Relaxed structures: Si2GeSn

In Si2GeSn, one Sn atom in 9 was replaced by Sb, Pb or Bi. All runs used one cell of 36 atoms, in which the atoms and the lattice relaxed.

Si2GeSn (P3m1), relaxed in PBEsol (GPAW):
{"group": "P3m1", "cell": {"a": 4.066, "c": 6.723}, "sites": [["Ge", "1c", "2/3", "1/3", 0.5456], ["Si", "1b", "1/3", "2/3", 0.0822], ["Si", "1b", "1/3", "2/3", 0.4334], ["Sn", "1c", "2/3", "1/3", 0.9388]]}

Sb substituting for Sn in Si2GeSn (P3m1), 1 in 9, relaxed in PBEsol (GPAW):
{"group": "R3m", "cell": {"a": 12.214, "c": 20.159}, "sites": [["Ge", "3a", 0, 0, 0.0679], ["Ge", "3a", 0, 0, 0.4037], ["Ge", "3a", 0, 0, 0.7374], ["Ge", "18c", 0.0003, 0.3343, 0.0702], ["Sb", "3a", 0, 0, 0.2024], ["Si", "9b", 0.2208, 0.4415, 0.9165], ["Si", "9b", 0.2211, 0.4422, 0.7007], ["Si", "9b", 0.2215, 0.1107, 0.917], ["Si", "9b", 0.2215, 0.1108, 0.5835], ["Si", "9b", 0.2217, 0.1108, 0.7004], ["Si", "9b", 0.2217, 0.1109, 0.367], ["Sn", "3a", 0, 0, 0.535], ["Sn", "3a", 0, 0, 0.8685], ["Sn", "18c", 0.0001, 0.3317, 0.5348]]}

Sb substituting for Sn in Si2GeSn (P3m1), 1 in 9, relaxed in PBE (VASP):
{"group": "R3m", "cell": {"a": 12.375, "c": 20.432}, "sites": [["Ge", "3a", 0, 0, 0.0673], ["Ge", "3a", 0, 0, 0.4036], ["Ge", "3a", 0, 0, 0.7371], ["Ge", "18c", 0.0002, 0.3342, 0.07], ["Sb", "3a", 0, 0, 0.2027], ["Si", "9b", 0.221, 0.4419, 0.9171], ["Si", "9b", 0.221, 0.4421, 0.7001], ["Si", "9b", 0.2216, 0.1108, 0.9172], ["Si", "9b", 0.2216, 0.1108, 0.5839], ["Si", "9b", 0.2217, 0.1108, 0.3666], ["Si", "9b", 0.2217, 0.1109, 0.6999], ["Sn", "3a", 0, 0, 0.5356], ["Sn", "3a", 0, 0, 0.8688], ["Sn", "18c", 0.0016, 0.3349, 0.2018]]}

Pb substituting for Sn in Si2GeSn (P3m1), 1 in 9, relaxed in PBEsol (GPAW):
{"group": "R3m", "cell": {"a": 12.216, "c": 20.203}, "sites": [["Ge", "3a", 0, 0, 0.068], ["Ge", "3a", 0, 0, 0.4042], ["Ge", "3a", 0, 0, 0.7374], ["Ge", "18c", 0.0003, 0.3334, 0.7376], ["Pb", "3a", 0, 0, 0.2012], ["Si", "9b", 0.2204, 0.4408, 0.9173], ["Si", "9b", 0.2219, 0.4438, 0.6994], ["Si", "9b", 0.222, 0.4439, 0.034], ["Si", "9b", 0.2221, 0.4441, 0.5825], ["Si", "9b", 0.2222, 0.4443, 0.3667], ["Si", "9b", 0.2222, 0.4444, 0.2497], ["Sn", "3a", 0, 0, 0.5353], ["Sn", "3a", 0, 0, 0.8685], ["Sn", "18c", 0.0001, 0.3336, 0.2018]]}

Pb substituting for Sn in Si2GeSn (P3m1), 1 in 9, relaxed in PBE (VASP):
{"group": "R3m", "cell": {"a": 12.39, "c": 20.455}, "sites": [["Ge", "3a", 0, 0, 0.0672], ["Ge", "3a", 0, 0, 0.4039], ["Ge", "3a", 0, 0, 0.7371], ["Ge", "18c", 0.0003, 0.3334, 0.7373], ["Pb", "3a", 0, 0, 0.2013], ["Si", "9b", 0.22, 0.44, 0.9179], ["Si", "9b", 0.2219, 0.4437, 0.6989], ["Si", "9b", 0.2219, 0.4438, 0.0337], ["Si", "9b", 0.222, 0.4441, 0.5827], ["Si", "9b", 0.2222, 0.4443, 0.25], ["Si", "9b", 0.2222, 0.4443, 0.3664], ["Sn", "3a", 0, 0, 0.5357], ["Sn", "3a", 0, 0, 0.8689], ["Sn", "18c", 0.0001, 0.3336, 0.2022]]}

Bi substituting for Sn in Si2GeSn (P3m1), 1 in 9, relaxed in PBEsol (GPAW):
{"group": "R3m", "cell": {"a": 12.234, "c": 20.219}, "sites": [["Bi", "3a", 0, 0, 0.2016], ["Ge", "3a", 0, 0, 0.0641], ["Ge", "3a", 0, 0, 0.4039], ["Ge", "3a", 0, 0, 0.7373], ["Ge", "18c", 0.0004, 0.3334, 0.4038], ["Si", "9b", 0.2181, 0.4362, 0.9183], ["Si", "9b", 0.2209, 0.4417, 0.6995], ["Si", "9b", 0.2218, 0.1109, 0.5836], ["Si", "9b", 0.222, 0.111, 0.7004], ["Si", "9b", 0.222, 0.444, 0.0346], ["Si", "9b", 0.222, 0.111, 0.9161], ["Sn", "3a", 0, 0, 0.5353], ["Sn", "3a", 0, 0, 0.8683], ["Sn", "18c", 0.0002, 0.3318, 0.5348]]}

Bi substituting for Sn in Si2GeSn (P3m1), 1 in 9, relaxed in PBE (VASP):
{"group": "R3m", "cell": {"a": 12.4, "c": 20.488}, "sites": [["Bi", "3a", 0, 0, 0.2018], ["Ge", "3a", 0, 0, 0.0636], ["Ge", "3a", 0, 0, 0.4037], ["Ge", "3a", 0, 0, 0.7369], ["Ge", "18c", 0.0004, 0.3335, 0.4036], ["Si", "9b", 0.2181, 0.4363, 0.9188], ["Si", "9b", 0.2209, 0.4417, 0.6989], ["Si", "9b", 0.2219, 0.1109, 0.5839], ["Si", "9b", 0.2219, 0.4439, 0.0342], ["Si", "9b", 0.222, 0.111, 0.6999], ["Si", "9b", 0.2221, 0.1111, 0.9164], ["Sn", "3a", 0, 0, 0.5359], ["Sn", "3a", 0, 0, 0.8687], ["Sn", "18c", 0.0002, 0.3318, 0.5352]]}
